Relaxed structures: CuAl3

In CuAl3, one Al atom in 27 (next to 9 Al and 3 Cu) was replaced by B, Ge or Sn. All runs used one cell of 36 atoms, in which the atoms and the lattice relaxed.

CuAl3 (C2/m), relaxed in PBEsol (VASP):
{"group": "C2/m", "cell": {"a": 4.873, "b": 2.807, "c": 8.814, "beta": 101.07}, "sites": [["Al", "2a", 0, 0, 0], ["Al", "4i", 0.2447, 0, 0.7324], ["Cu", "2d", 0, 0.5, 0.5]]}

B substituting for Al (next to 9 Al and 3 Cu) in CuAl3 (C2/m), 1 in 27, relaxed in PBEsol (VASP):
36
Lattice="8.5411 0.0735 -0.0751 4.2069 -7.2866 0 -1.3557 -0.7827 -8.4471" pbc="T T T"
Al 8.595 -7.988 -8.484
Al 7.195 -5.565 -8.484
Al 2.895 -8.01 -8.443
Al 5.72 -8.032 -8.44
Al 0.12 -3.203 -8.443
Al 1.64 -5.53 -8.241
Al 9.907 -7.228 -6.257
Al 8.51 -4.808 -6.257
Al 7.267 -2.282 -6.258
Al 7.073 -7.251 -6.229
Al 4.167 -7.009 -6.177
Al 5.743 -4.725 -6.202
Al 1.623 -2.602 -6.177
Al 4.389 -2.379 -6.202
B 2.211 -5.201 -5.896
Cu 3.776 -4.297 -4.675
Cu 5.704 -6.395 -4.261
Cu 11.21 -6.424 -4.268
Cu 9.857 -4.082 -4.268
Cu 7.239 -3.914 -4.283
Cu 2.923 -1.578 -4.261
Cu 0.149 -1.533 -4.275
Cu 5.839 -1.489 -4.283
Cu 8.486 -6.435 -4.228
Al 5.651 -3.214 -2.465
Al 4.236 -5.617 -2.334
Al 7.096 -5.583 -2.292
Al 2.863 -3.238 -2.334
Al 8.578 -3.124 -2.306
Al 1.494 -0.757 -2.269
Al 4.322 -0.779 -2.292
Al 7.193 -0.725 -2.306
Al 9.957 -5.586 -2.217
Al 5.701 -4.763 -0.062
Al 4.335 -2.397 -0.062
Al 7.133 -2.359 -0.063

Ge substituting for Al (next to 9 Al and 3 Cu) in CuAl3 (C2/m), 1 in 27, relaxed in PBEsol (VASP):
36
Lattice="8.4473 0.0051 0.023 4.2192 -7.3079 0 -1.4311 -0.8263 -8.6467" pbc="T T T"
Al 2.789 -8.125 -8.634
Al 7.012 -5.698 -8.63
Al -0.016 -3.266 -8.634
Al 5.598 -3.264 -8.615
Al 4.197 -0.822 -8.63
Al 4.213 -7.327 -6.328
Al 7.02 -7.315 -6.336
Al 9.829 -7.321 -6.317
Ge 2.8 -4.879 -6.324
Al 5.628 -4.881 -6.32
Al 8.419 -4.88 -6.317
Al 1.387 -2.432 -6.328
Al 4.212 -2.429 -6.32
Al 7.023 -2.441 -6.309
Cu 5.618 -6.507 -4.324
Cu 8.431 -6.5 -4.316
Cu 11.245 -6.531 -4.284
Cu 7.033 -4.052 -4.306
Cu 4.237 -4.05 -4.302
Cu 9.812 -4.048 -4.284
Cu 2.8 -1.625 -4.324
Cu 5.633 -1.627 -4.306
Cu 8.423 -1.633 -4.291
Al 4.213 -5.69 -2.322
Al 7.027 -5.686 -2.313
Al 9.842 -5.686 -2.301
Al 2.804 -3.25 -2.322
Al 5.623 -3.249 -2.301
Al 8.435 -3.246 -2.278
Al 1.399 -0.816 -2.311
Al 4.215 -0.815 -2.313
Al 7.032 -0.816 -2.278
Al 7.036 -7.305 0.007
Al 5.634 -4.874 -0.008
Al 11.253 -4.871 0.003
Al 4.222 -2.428 -0.008

Sn substituting for Al (next to 9 Al and 3 Cu) in CuAl3 (C2/m), 1 in 27, relaxed in PBEsol (VASP):
36
Lattice="8.6258 0.0008 0.0034 4.3122 -7.469 0 -1.4409 -0.8319 -8.4717" pbc="T T T"
Al 2.877 -8.276 -8.468
Al 0.021 -3.329 -8.468
Al 5.739 -3.326 -8.407
Al 4.356 -7.518 -6.225
Al 7.185 -7.47 -6.237
Al 10.018 -7.507 -6.229
Al 5.811 -5.003 -6.221
Al 8.57 -4.998 -6.229
Al 7.191 -2.487 -6.186
Al 1.417 -2.428 -6.225
Al 4.322 -2.424 -6.221
Sn 2.87 -4.982 -5.991
Cu 5.768 -6.663 -4.252
Cu 8.598 -6.655 -4.253
Cu 2.864 -1.632 -4.252
Cu 11.506 -6.964 -4.197
Cu 7.193 -4.141 -4.22
Cu 4.59 -3.989 -4.201
Cu 9.783 -3.981 -4.197
Cu 5.759 -1.659 -4.22
Cu 8.615 -1.665 -4.201
Al 4.295 -5.8 -2.351
Al 10.081 -5.798 -2.356
Al 2.874 -3.339 -2.351
Al 7.183 -5.813 -2.288
Al 1.434 -0.832 -2.262
Al 4.307 -0.832 -2.288
Al 5.785 -3.299 -2.191
Al 8.593 -3.298 -2.175
Al 7.19 -0.868 -2.175
Al 11.49 -4.985 -0.052
Al 7.192 -7.466 -0.027
Al 10.047 -7.45 -0.025
Al 5.753 -5.001 -0.024
Al 8.633 -5.002 -0.025
Al 4.295 -2.476 -0.024
